Relaxed structures: In2AlP2As

A uniaxial stress strained In2AlP2As along [010]. Positive strain is tensile. Indices refer to the conventional cell of the ordered crystal (Cm). The atoms and the rest of the lattice relaxed, so that the only stress is the imposed one.

In2AlP2As (Cm), relaxed in PBEsol (VASP):
{"group": "Cm", "cell": {"a": 13.603, "b": 4.1, "c": 5.8, "beta": 115.07}, "sites": [["Al", "2a", 0.329, 0, 0.3236], ["As", "2a", 0.4924, 0, 0.7274], ["In", "2a", 0.1735, 0.5, 0.669], ["In", "2a", 0.498, 0.5, 0.0092], ["P", "2a", 0.1749, 0, 0.412], ["P", "2a", 0.3323, 0.5, 0.1088]]}

In2AlP2As (Cm), relaxed in LDA (SIESTA):
{"group": "Cm", "cell": {"a": 13.546, "b": 4.085, "c": 5.776, "beta": 115.08}, "sites": [["Al", "2a", 0.3291, 0, 0.3235], ["As", "2a", 0.4923, 0, 0.7274], ["In", "2a", 0.1733, 0.5, 0.6691], ["In", "2a", 0.498, 0.5, 0.009], ["P", "2a", 0.175, 0, 0.4122], ["P", "2a", 0.3323, 0.5, 0.1089]]}

In2AlP2As (Cm), -2% uniaxial strain along [010], relaxed in PBEsol (VASP):
{"group": "Cm", "cell": {"a": 13.634, "b": 4.018, "c": 5.862, "beta": 115.28}, "sites": [["Al", "2a", 0.329, 0, 0.3248], ["As", "2a", 0.4923, 0, 0.7259], ["In", "2a", 0.1733, 0.5, 0.6708], ["In", "2a", 0.4982, 0.5, 0.0113], ["P", "2a", 0.1749, 0, 0.4107], ["P", "2a", 0.3323, 0.5, 0.1066]]}

In2AlP2As (Cm), -2% uniaxial strain along [010], relaxed in LDA (SIESTA):
{"group": "Cm", "cell": {"a": 13.577, "b": 4.003, "c": 5.837, "beta": 115.3}, "sites": [["Al", "2a", 0.3292, 0, 0.3248], ["As", "2a", 0.4921, 0, 0.7258], ["In", "2a", 0.1731, 0.5, 0.6709], ["In", "2a", 0.4982, 0.5, 0.0111], ["P", "2a", 0.175, 0, 0.4108], ["P", "2a", 0.3323, 0.5, 0.1067]]}

In2AlP2As (Cm), -1% uniaxial strain along [010], relaxed in PBEsol (VASP):
{"group": "Cm", "cell": {"a": 13.618, "b": 4.059, "c": 5.831, "beta": 115.18}, "sites": [["Al", "2a", 0.329, 0, 0.3242], ["As", "2a", 0.4923, 0, 0.7267], ["In", "2a", 0.1734, 0.5, 0.6699], ["In", "2a", 0.4981, 0.5, 0.0102], ["P", "2a", 0.1749, 0, 0.4114], ["P", "2a", 0.3323, 0.5, 0.1077]]}

In2AlP2As (Cm), -1% uniaxial strain along [010], relaxed in LDA (SIESTA):
{"group": "Cm", "cell": {"a": 13.561, "b": 4.044, "c": 5.807, "beta": 115.19}, "sites": [["Al", "2a", 0.3291, 0, 0.3241], ["As", "2a", 0.4922, 0, 0.7266], ["In", "2a", 0.1732, 0.5, 0.67], ["In", "2a", 0.4981, 0.5, 0.01], ["P", "2a", 0.175, 0, 0.4115], ["P", "2a", 0.3323, 0.5, 0.1078]]}

In2AlP2As (Cm), +1% uniaxial strain along [010], relaxed in PBEsol (VASP):
{"group": "Cm", "cell": {"a": 13.589, "b": 4.141, "c": 5.769, "beta": 114.95}, "sites": [["Al", "2a", 0.329, 0, 0.323], ["As", "2a", 0.4924, 0, 0.7282], ["In", "2a", 0.1736, 0.5, 0.6681], ["In", "2a", 0.4979, 0.5, 0.0082], ["P", "2a", 0.1748, 0, 0.4127], ["P", "2a", 0.3323, 0.5, 0.1099]]}

In2AlP2As (Cm), +1% uniaxial strain along [010], relaxed in LDA (SIESTA):
{"group": "Cm", "cell": {"a": 13.532, "b": 4.126, "c": 5.745, "beta": 114.96}, "sites": [["Al", "2a", 0.3291, 0, 0.3229], ["As", "2a", 0.4923, 0, 0.7282], ["In", "2a", 0.1734, 0.5, 0.6682], ["In", "2a", 0.4979, 0.5, 0.008], ["P", "2a", 0.1749, 0, 0.4128], ["P", "2a", 0.3323, 0.5, 0.11]]}

In2AlP2As (Cm), +2% uniaxial strain along [010], relaxed in PBEsol (VASP):
{"group": "Cm", "cell": {"a": 13.575, "b": 4.182, "c": 5.736, "beta": 114.83}, "sites": [["Al", "2a", 0.329, 0, 0.3224], ["As", "2a", 0.4925, 0, 0.7289], ["In", "2a", 0.1737, 0.5, 0.6672], ["In", "2a", 0.4978, 0.5, 0.0071], ["P", "2a", 0.1748, 0, 0.4133], ["P", "2a", 0.3323, 0.5, 0.111]]}

In2AlP2As (Cm), +2% uniaxial strain along [010], relaxed in LDA (SIESTA):
{"group": "Cm", "cell": {"a": 13.518, "b": 4.166, "c": 5.712, "beta": 114.84}, "sites": [["Al", "2a", 0.3291, 0, 0.3222], ["As", "2a", 0.4924, 0, 0.7289], ["In", "2a", 0.1735, 0.5, 0.6673], ["In", "2a", 0.4978, 0.5, 0.007], ["P", "2a", 0.1749, 0, 0.4135], ["P", "2a", 0.3323, 0.5, 0.1111]]}

In2AlP2As (Cm), +2% uniaxial strain along [010], other dimensions held, relaxed in PBEsol (VASP):
{"group": "Cm", "cell": {"a": 13.603, "b": 4.182, "c": 5.8, "beta": 115.07}, "sites": [["Al", "2a", 0.329, 0, 0.3227], ["As", "2a", 0.4925, 0, 0.7292], ["In", "2a", 0.1736, 0.5, 0.6672], ["In", "2a", 0.4978, 0.5, 0.0071], ["P", "2a", 0.1749, 0, 0.4135], ["P", "2a", 0.3323, 0.5, 0.1103]]}

In2AlP2As (Cm), +2% uniaxial strain along [010], other dimensions held, relaxed in LDA (SIESTA):
{"group": "Cm", "cell": {"a": 13.546, "b": 4.166, "c": 5.776, "beta": 115.08}, "sites": [["Al", "2a", 0.3291, 0, 0.3225], ["As", "2a", 0.4923, 0, 0.7292], ["In", "2a", 0.1734, 0.5, 0.6673], ["In", "2a", 0.4978, 0.5, 0.007], ["P", "2a", 0.1749, 0, 0.4136], ["P", "2a", 0.3323, 0.5, 0.1104]]}
